Hexagonal Zr2NiSi3 from first principles

This crystal was built from Zr2FeAl3 (P63/mmc) by replacing Al by Si, then replacing Fe by Ni.

Our DFT code relaxed the cell in r2SCAN, with our DFT code's soft PAW datasets, plane waves to 500 eV, Gaussian smearing of 0.1 eV. A copy was also relaxed with the hybrid HSE06 (our DFT code), PBEsol (VASP) and the machine-learned potential SevenNet-0.

Computing times, on virtual CPUs of a shared AMD EPYC server
Method | k-points | One run
r2SCAN (our DFT code) | 7×7×4 | 27 s on 1 CPU
r2SCAN (VASP) | 7×7×4 | not given
PBEsol (VASP) | 7×7×4 | not given
revTPSS (VASP) | 7×7×4 | not given
HISS (our DFT code) | 7×7×4 | 56 s on 6 CPUs
HSE06 (our DFT code) | 7×7×4 | 56 s on 6 CPUs
SevenNet-0 | n/a | under 1 s on 1 CPU
PBEsol+DMFT (w2dynamics) | 8×8×4 | not given
One run is the wall time to compute the 12-atom cell from scratch, at fixed geometry with those k-points, plus any analysis of its bands, orbitals and charges, which differs between methods. DMFT's k-points and times are for primitive cells, which can have fewer atoms, and one run covers its bands and all the iterations of its loop.

The properties listed below are for a state with no moment on Ni. HSE06 tends to make a metal's bands too wide and its moments too large, so a GGA is often nearer to measurement. The density of states is a broadened average over interpolated bands, and can be 20% or more from the value at the Fermi level itself.

The crystal is hexagonal (P63/mmc). Its primitive cell in fractional coordinates:
a, b, c = 5.058, 5.058, 7.902 Å; α, β, γ = 90°, 90°, 120°
Si 0.8324 0.6648 0.25
Si 0.1676 0.3352 0.75
Si 0.1676 0.8324 0.75
Si 0.8324 0.1676 0.25
Si 0.3352 0.1676 0.25
Si 0.6648 0.8324 0.75
Ni 0 0 0
Ni 0 0 0.5
Zr 0.3333 0.6667 0.0667
Zr 0.6667 0.3333 0.9333
Zr 0.6667 0.3333 0.5667
Zr 0.3333 0.6667 0.4333

Property | r2SCAN | HSE06 | PBEsol | SevenNet-0
Formation energy (eV/atom) | −0.694 | −0.719 | −0.785 | −0.731
Volume per atom (Å³) | 14.59 | 14.56 | 14.42 | 14.70
Bulk modulus (GPa) | n/a | 171 | n/a | 171
Density of states within 0.4 eV of E_F (states/eV per atom) | 0.38 | 0.28 | 0.41 | n/a
Shear modulus (GPa) | n/a | 107 | n/a | 68
Debye temperature from elasticity (K) | n/a | 563 | n/a | 455
Highest phonon at Γ (cm⁻¹) | n/a | 427 | n/a | 353

It has no band gap in r2SCAN. It has none in HISS or HSE06 either. Dynamical mean-field theory (PBEsol+DMFT in w2dynamics; U = 8.5 eV and J = 0.93 eV on Ni d) describes the paramagnet at 600 K. Such results depend on U and J. The paramagnet is a Fermi liquid. It has a mass enhancement of 1.0 and no large unscreened d moment.

At 0 K, HSE06 finds no imaginary vibration at the zone centre.